Relaxed structures: GeSiO2S2

One point defect at a time was put into GeSiO2S2: Si-on-Ge antisite (next to 4 O); Li interstitial. The perfect cell has 24 atoms. Its lattice was held, and the atoms relaxed.

A neutral Si-on-Ge antisite (next to 4 O) in GeSiO2S2 (C2), 24-atom cell, relaxed in PBEsol (Quantum ESPRESSO):
{"group": "C2", "cell": {"a": 16.534, "b": 7.952, "c": 7.655, "beta": 117.03}, "sites": [["Ge", "2a", 0, 0.5365, 0], ["Ge", "4c", 0.2497, 0.4692, 0.7472], ["O", "4c", 0.0446, 0.4084, 0.8782], ["O", "4c", 0.0476, 0.914, 0.3997], ["O", "4c", 0.07, 0.1568, 0.6734], ["O", "4c", 0.076, 0.6725, 0.1802], ["S", "4c", 0.1136, 0.5925, 0.6168], ["S", "4c", 0.1136, 0.092, 0.1147], ["S", "4c", 0.2478, 0.3186, 0.9881], ["S", "4c", 0.2492, 0.8331, 0.5033], ["Si", "2b", 0, 0.0338, 0.5], ["Si", "4c", 0.1098, 0.2497, 0.8865], ["Si", "4c", 0.1118, 0.7582, 0.3969]]}

A neutral Li interstitial in GeSiO2S2 (C2), 24-atom cell, relaxed in PBEsol (Quantum ESPRESSO):
25
Lattice="0 7.6547 -0.0007 7.9522 0 0 -3.9761 3.7561 -7.3644" pbc="T T T"
S -3.409 5.752 -7.362
S 0.642 9.456 -7.286
Si 3.974 5.469 -5.336
S 2.674 3.803 -5.206
Si 0.009 9.294 -5.241
S -1.324 7.667 -5.101
O 3.202 6.889 -4.956
O -0.623 3.105 -4.85
O 5.239 5.129 -4.344
O 1.279 8.937 -4.258
Ge -1.744 3.812 -3.707
Ge 2.232 7.599 -3.658
O 5.255 2.474 -3.107
O 1.263 6.281 -3.021
O 3.354 8.305 -2.515
O -0.774 4.521 -2.409
S 2.652 3.744 -2.264
S 6.65 7.608 -2.159
Si 3.985 2.116 -2.124
Si -0.002 5.942 -2.029
S 4.618 1.955 -0.079
Ge 5.847 0 0
Ge 2.009 3.827 0
Li 6.649 3.827 0
S 0.567 5.658 -0.003
